Relaxed structures: Sn4Ge2SeTe5

In Sn4Ge2SeTe5, every Ge atom was replaced by Zn, Cd or Pb. Each began in the structure of Sn4Ge2SeTe5, and the atoms and the lattice relaxed within its symmetry.

Sn4Ge2SeTe5 (P3m1), relaxed in PBEsol (our DFT code):
{"group": "P3m1", "cell": {"a": 4.306, "c": 21.362}, "sites": [["Ge", "1a", 0, 0, 0.2447], ["Ge", "1a", 0, 0, 0.7554], ["Se", "1b", "1/3", "2/3", 0.1688], ["Sn", "1b", "1/3", "2/3", 0.4113], ["Sn", "1b", "1/3", "2/3", 0.9215], ["Sn", "1c", "2/3", "1/3", 0.0995], ["Sn", "1c", "2/3", "1/3", 0.5892], ["Te", "1a", 0, 0, 0.0037], ["Te", "1a", 0, 0, 0.4936], ["Te", "1b", "1/3", "2/3", 0.6716], ["Te", "1c", "2/3", "1/3", 0.3151], ["Te", "1c", "2/3", "1/3", 0.8255]]}

Sn4Ge2SeTe5 (P3m1), relaxed in r2SCAN (our DFT code):
{"group": "P3m1", "cell": {"a": 4.342, "c": 22.386}, "sites": [["Ge", "1a", 0, 0, 0.2499], ["Ge", "1a", 0, 0, 0.7593], ["Se", "1b", "1/3", "2/3", 0.163], ["Sn", "1b", "1/3", "2/3", 0.4161], ["Sn", "1b", "1/3", "2/3", 0.9246], ["Sn", "1c", "2/3", "1/3", 0.1015], ["Sn", "1c", "2/3", "1/3", 0.5932], ["Te", "1a", 0, 0, 0.4904], ["Te", "1a", 0, 0, 0.9989], ["Te", "1b", "1/3", "2/3", 0.6675], ["Te", "1c", "2/3", "1/3", 0.3132], ["Te", "1c", "2/3", "1/3", 0.8224]]}

Sn4Ge2SeTe5 (P3m1), relaxed in B1WC (VASP):
{"group": "P3m1", "cell": {"a": 4.288, "c": 21.627}, "sites": [["Ge", "1a", 0, 0, 0.247], ["Ge", "1a", 0, 0, 0.7571], ["Se", "1b", "1/3", "2/3", 0.1663], ["Sn", "1b", "1/3", "2/3", 0.4136], ["Sn", "1b", "1/3", "2/3", 0.9231], ["Sn", "1c", "2/3", "1/3", 0.1008], ["Sn", "1c", "2/3", "1/3", 0.5912], ["Te", "1a", 0, 0, 0.0015], ["Te", "1a", 0, 0, 0.4921], ["Te", "1b", "1/3", "2/3", 0.6697], ["Te", "1c", "2/3", "1/3", 0.314], ["Te", "1c", "2/3", "1/3", 0.8235]]}

Sn4Pb2SeTe5 (P3m1), relaxed in r2SCAN (our DFT code):
{"group": "P3m1", "cell": {"a": 4.502, "c": 22.068}, "sites": [["Pb", "1a", 0, 0, 0.2407], ["Pb", "1a", 0, 0, 0.751], ["Se", "1b", "1/3", "2/3", 0.164], ["Sn", "1b", "1/3", "2/3", 0.4127], ["Sn", "1b", "1/3", "2/3", 0.9229], ["Sn", "1c", "2/3", "1/3", 0.0903], ["Sn", "1c", "2/3", "1/3", 0.5795], ["Te", "1a", 0, 0, 0.0072], ["Te", "1a", 0, 0, 0.4971], ["Te", "1b", "1/3", "2/3", 0.6634], ["Te", "1c", "2/3", "1/3", 0.3306], ["Te", "1c", "2/3", "1/3", 0.8406]]}

Sn4Pb2SeTe5 (P3m1), relaxed in B1WC (VASP):
{"group": "P3m1", "cell": {"a": 4.442, "c": 21.736}, "sites": [["Pb", "1a", 0, 0, 0.2417], ["Pb", "1a", 0, 0, 0.752], ["Se", "1b", "1/3", "2/3", 0.163], ["Sn", "1b", "1/3", "2/3", 0.4133], ["Sn", "1b", "1/3", "2/3", 0.9239], ["Sn", "1c", "2/3", "1/3", 0.0916], ["Sn", "1c", "2/3", "1/3", 0.5803], ["Te", "1a", 0, 0, 0.0063], ["Te", "1a", 0, 0, 0.4962], ["Te", "1b", "1/3", "2/3", 0.6626], ["Te", "1c", "2/3", "1/3", 0.3298], ["Te", "1c", "2/3", "1/3", 0.8396]]}

Sn4Cd2SeTe5 (P3m1), held on the lattice of Sn4Ge2SeTe5, relaxed in PBEsol (our DFT code):
{"group": "P3m1", "cell": {"a": 4.302, "c": 21.459}, "sites": [["Cd", "1a", 0, 0, 0.241], ["Cd", "1a", 0, 0, 0.7508], ["Se", "1b", "1/3", "2/3", 0.1735], ["Sn", "1b", "1/3", "2/3", 0.4086], ["Sn", "1b", "1/3", "2/3", 0.9189], ["Sn", "1c", "2/3", "1/3", 0.0948], ["Sn", "1c", "2/3", "1/3", 0.5836], ["Te", "1a", 0, 0, 0.0073], ["Te", "1a", 0, 0, 0.4969], ["Te", "1b", "1/3", "2/3", 0.6733], ["Te", "1c", "2/3", "1/3", 0.3208], ["Te", "1c", "2/3", "1/3", 0.8305]]}
